Relaxed structures: Bi5SbSe3Te6

One point defect at a time was put into a sheet of Bi5SbSe3Te6: Se-on-Te antisite (site 4 of 6); Te vacancy (site 5 of 6). The perfect cell has 30 atoms. Its lattice was held, and the atoms relaxed.

A sheet of Bi5SbSe3Te6, relaxed in HSE06:
30
Lattice="11.3523 0.0061 0 -1.6171 8.4029 0 0 0 20.4933" pbc="T T F"
Te 2.316 0.443 6.646
Te 9.872 1.899 6.561
Te 5.655 3.267 6.604
Te 1.507 4.645 6.646
Te 9.063 6.1 6.561
Te 4.847 7.468 6.604
Bi 4.814 0.924 8.348
Sb 0.786 2.328 8.336
Bi 8.17 3.748 8.275
Bi 4.005 5.126 8.348
Sb -0.023 6.529 8.336
Bi 7.362 7.95 8.275
Se 10.541 4.206 10.184
Se 9.732 8.407 10.184
Te 7.297 1.404 10.251
Se 3.262 2.806 10.257
Te 6.488 5.605 10.251
Se 2.453 7.007 10.257
Bi 2.399 0.465 12.071
Bi 9.842 1.897 12.142
Bi 1.59 4.667 12.071
Bi 9.033 6.099 12.142
Bi 5.612 3.262 12.294
Bi 4.803 7.463 12.294
Se 0.87 2.347 13.595
Se 0.061 6.548 13.595
Te 8.175 3.751 13.877
Te 7.367 7.953 13.877
Te 4.739 0.914 13.976
Te 3.931 5.115 13.976

A sheet of Bi5SbSe3Te6, relaxed in PBEsol:
30
Lattice="11.2544 0.0042 0 -1.6046 8.3379 0 0 0 20.4933" pbc="T T F"
Te 9.802 1.885 6.558
Te 5.602 3.24 6.592
Te 9 6.054 6.558
Te 4.8 7.409 6.592
Te 2.288 0.437 6.656
Te 1.486 4.606 6.656
Bi 8.103 3.718 8.268
Bi 7.3 7.887 8.268
Bi 4.765 0.915 8.354
Sb 0.794 2.311 8.396
Bi 3.962 5.084 8.354
Sb -0.008 6.48 8.396
Se 0.004 0 10.183
Se 3.216 2.781 10.242
Se -0.798 4.169 10.183
Se 2.414 6.95 10.242
Te 7.236 1.392 10.254
Te 6.433 5.561 10.254
Bi 2.38 0.461 12.07
Bi 9.756 1.881 12.12
Bi 1.578 4.63 12.07
Bi 8.954 6.049 12.12
Bi 5.558 3.236 12.263
Bi 4.756 7.405 12.263
Se 0.867 2.33 13.613
Se 0.065 6.499 13.613
Te 8.097 3.719 13.867
Te 7.295 7.888 13.867
Te 4.697 0.906 13.979
Te 3.895 5.075 13.979

A sheet of Bi5SbSe3Te6, relaxed in r2SCAN:
30
Lattice="11.3993 0.0046 0 -1.6249 8.4437 0 0 0 20.4933" pbc="T T F"
Te 9.905 1.905 6.539
Te 9.093 6.127 6.539
Te 2.332 0.446 6.625
Te 5.675 3.281 6.584
Te 1.519 4.668 6.625
Te 4.862 7.503 6.584
Bi 4.832 0.928 8.341
Sb 0.788 2.338 8.327
Bi 8.2 3.764 8.263
Bi 4.02 5.15 8.341
Sb -0.025 6.56 8.327
Bi 7.388 7.986 8.263
Se 10.585 4.225 10.185
Se 9.773 8.447 10.185
Te 7.328 1.41 10.255
Se 3.271 2.818 10.257
Te 6.516 5.632 10.255
Se 2.459 7.04 10.257
Bi 2.409 0.467 12.078
Bi 1.597 4.689 12.078
Bi 9.884 1.906 12.151
Bi 9.071 6.128 12.151
Bi 5.638 3.278 12.307
Bi 4.826 7.5 12.307
Se 0.874 2.358 13.609
Se 0.061 6.58 13.609
Te 8.214 3.77 13.9
Te 7.402 7.991 13.9
Te 4.758 0.917 13.997
Te 3.946 5.139 13.997

A neutral Se-on-Te antisite (site 4 of 6) in a sheet of Bi5SbSe3Te6, 30-atom cell, relaxed in HSE06:
30
Lattice="11.3523 0.0061 0 -1.6171 8.4029 0 0 0 20.4933" pbc="T T F"
Te 9.846 1.906 6.55
Te 2.322 0.455 6.634
Te 1.519 4.636 6.633
Te 9.053 6.087 6.555
Te 4.862 7.471 6.593
Se 5.652 3.267 6.86
Bi 7.366 7.947 8.245
Bi 4.833 0.963 8.344
Sb 0.775 2.329 8.302
Bi 8.119 3.742 8.294
Bi 4.042 5.096 8.341
Sb -0.02 6.527 8.32
Se 3.265 2.805 10.246
Se 10.506 4.21 10.16
Se 2.471 7.013 10.232
Se -1.608 8.392 10.183
Te 7.299 1.392 10.261
Te 6.485 5.618 10.261
Bi 2.399 0.461 12.047
Bi 9.846 1.897 12.137
Bi 1.593 4.669 12.056
Bi 9.039 6.101 12.131
Bi 5.62 3.259 12.29
Bi 4.795 7.466 12.306
Se 0.878 2.351 13.581
Se 0.069 6.548 13.583
Te 8.181 3.749 13.873
Te 7.37 7.956 13.874
Te 4.732 0.918 13.975
Te 3.913 5.106 13.969

A neutral Se-on-Te antisite (site 4 of 6) in a sheet of Bi5SbSe3Te6, 30-atom cell, relaxed in PBEsol:
30
Lattice="11.2544 0.0042 0 -1.6046 8.3379 0 0 0 20.4933" pbc="T T F"
Te 2.294 0.449 6.646
Te 9.778 1.893 6.552
Te 1.499 4.598 6.646
Te 8.989 6.039 6.553
Te 4.813 7.412 6.582
Se 5.602 3.241 6.839
Bi 7.305 7.886 8.249
Bi 4.783 0.949 8.343
Bi 8.049 3.71 8.277
Bi 3.996 5.058 8.343
Sb 0.783 2.312 8.374
Sb -0.003 6.478 8.377
Se 3.215 2.78 10.232
Se 10.429 4.176 10.162
Se 2.432 6.955 10.217
Se -1.593 8.332 10.176
Te 7.238 1.379 10.263
Te 6.43 5.575 10.265
Bi 2.382 0.458 12.05
Bi 1.578 4.631 12.048
Bi 9.762 1.88 12.112
Bi 8.958 6.051 12.116
Bi 5.563 3.235 12.259
Bi 4.748 7.405 12.275
Se 0.876 2.334 13.6
Se 0.074 6.499 13.603
Te 8.103 3.715 13.863
Te 7.299 7.892 13.866
Te 4.687 0.912 13.978
Te 3.877 5.065 13.973

A neutral Se-on-Te antisite (site 4 of 6) in a sheet of Bi5SbSe3Te6, 30-atom cell, relaxed in r2SCAN:
30
Lattice="11.3993 0.0046 0 -1.6249 8.4437 0 0 0 20.4933" pbc="T T F"
Te 9.878 1.913 6.528
Te 9.081 6.113 6.533
Te 2.338 0.46 6.614
Te 1.533 4.659 6.613
Te 4.875 7.505 6.573
Se 5.672 3.281 6.844
Bi 7.391 7.984 8.235
Bi 4.851 0.966 8.336
Sb 0.776 2.34 8.293
Bi 8.147 3.758 8.28
Bi 4.054 5.12 8.335
Sb -0.022 6.558 8.309
Se 3.274 2.818 10.247
Se 10.553 4.23 10.162
Se 2.477 7.045 10.231
Se -1.615 8.432 10.181
Te 7.331 1.398 10.264
Te 6.513 5.645 10.264
Bi 2.409 0.464 12.056
Bi 9.888 1.905 12.145
Bi 1.6 4.691 12.062
Bi 9.077 6.13 12.14
Bi 5.646 3.275 12.303
Bi 4.819 7.502 12.318
Se 0.882 2.362 13.595
Se 0.07 6.58 13.597
Te 8.221 3.767 13.896
Te 7.405 7.995 13.897
Te 4.751 0.922 13.994
Te 3.929 5.13 13.99

A neutral Te vacancy (site 5 of 6) in a sheet of Bi5SbSe3Te6, 30-atom cell, relaxed in HSE06:
29
Lattice="11.3523 0.0061 0 -1.6171 8.4029 0 0 0 20.4933" pbc="T T F"
Te 9.835 1.894 6.548
Te 1.506 4.64 6.644
Te 4.847 7.494 6.64
Te 2.374 0.468 6.73
Te 5.708 3.223 6.663
Te 8.98 6.102 6.742
Sb 0.827 2.294 8.28
Bi 8.143 3.654 8.3
Bi 7.216 8.076 8.339
Bi 3.971 5.095 8.378
Sb -0.032 6.598 8.35
Bi 5.201 0.978 8.551
Se 3.257 2.822 10.232
Se -1.611 8.368 10.177
Se -0.801 4.241 10.255
Te 6.479 5.619 10.256
Se 2.468 6.977 10.273
Bi 1.531 4.678 11.941
Bi 2.361 0.423 12.029
Bi 9.784 1.883 12.079
Bi 9.024 6.09 12.115
Bi 5.612 3.235 12.233
Bi 4.822 7.487 12.253
Se 0.725 2.3 13.487
Se 0.074 6.549 13.568
Te 8.166 3.715 13.842
Te 4.706 0.923 13.95
Te 4.047 5.127 13.858
Te 7.35 7.977 13.865

A neutral Te vacancy (site 5 of 6) in a sheet of Bi5SbSe3Te6, 30-atom cell, relaxed in PBEsol:
29
Lattice="11.2544 0.0042 0 -1.6046 8.3379 0 0 0 20.4933" pbc="T T F"
Te 9.802 1.876 6.584
Te 4.812 7.442 6.649
Te 5.636 3.207 6.653
Te 1.466 4.615 6.674
Te 8.914 6.049 6.743
Te 2.414 0.477 6.796
Sb 0.813 2.321 8.422
Bi 8.091 3.627 8.363
Bi 3.96 5.081 8.361
Sb 0.003 6.491 8.45
Bi 7.239 7.975 8.367
Bi 4.905 0.94 8.498
Se 3.202 2.78 10.239
Se 10.446 4.194 10.188
Se 2.413 6.939 10.244
Se -1.594 8.327 10.189
Te 6.436 5.558 10.252
Bi 9.611 1.85 11.976
Bi 1.559 4.622 12.038
Bi 2.358 0.452 12.061
Bi 5.635 3.134 12.14
Bi 8.95 6.049 12.119
Bi 4.788 7.514 12.14
Se 0.707 2.292 13.476
Se 0.07 6.491 13.61
Te 8.088 3.677 13.819
Te 4.012 5.09 13.761
Te 7.267 7.927 13.818
Te 4.708 0.908 13.948

A neutral Te vacancy (site 5 of 6) in a sheet of Bi5SbSe3Te6, 30-atom cell, relaxed in r2SCAN:
29
Lattice="11.3993 0.0046 0 -1.6249 8.4437 0 0 0 20.4933" pbc="T T F"
Te 9.894 1.895 6.55
Te 5.721 3.252 6.64
Te 1.509 4.668 6.638
Te 4.876 7.534 6.63
Te 9.016 6.125 6.733
Te 2.428 0.482 6.754
Sb 0.827 2.336 8.318
Bi 8.179 3.651 8.339
Bi 4.006 5.14 8.357
Sb -0.035 6.584 8.384
Bi 7.29 8.103 8.356
Bi 5.046 0.967 8.476
Se 3.256 2.829 10.235
Se -0.816 4.26 10.216
Se -1.615 8.413 10.188
Te 6.514 5.634 10.254
Se 2.469 7.022 10.265
Bi 1.562 4.694 11.994
Bi 2.383 0.44 12.053
Bi 9.794 1.882 12.061
Bi 9.066 6.123 12.128
Bi 5.677 3.213 12.209
Bi 4.847 7.567 12.217
Se 0.737 2.321 13.49
Se 0.071 6.576 13.592
Te 4.05 5.149 13.821
Te 8.2 3.728 13.852
Te 7.377 8.022 13.862
Te 4.748 0.922 13.965
